Relaxed structures: Pd4GeSi

In Pd4GeSi, every Si atom was replaced by V, Ga or Sn. Each began in the structure of Pd4GeSi, and the atoms and the lattice relaxed within its symmetry.

Pd4GeGa (P-6m2), held on the lattice of Pd4GeSi, relaxed in PBEsol (VASP):
{"group": "P-6m2", "cell": {"a": 4.212, "c": 5.558}, "sites": [["Ga", "1b", 0, 0, 0.5], ["Ge", "1e", "2/3", "1/3", 0], ["Pd", "1a", 0, 0, 0], ["Pd", "1f", "2/3", "1/3", 0.5], ["Pd", "2h", "1/3", "2/3", 0.25]]}
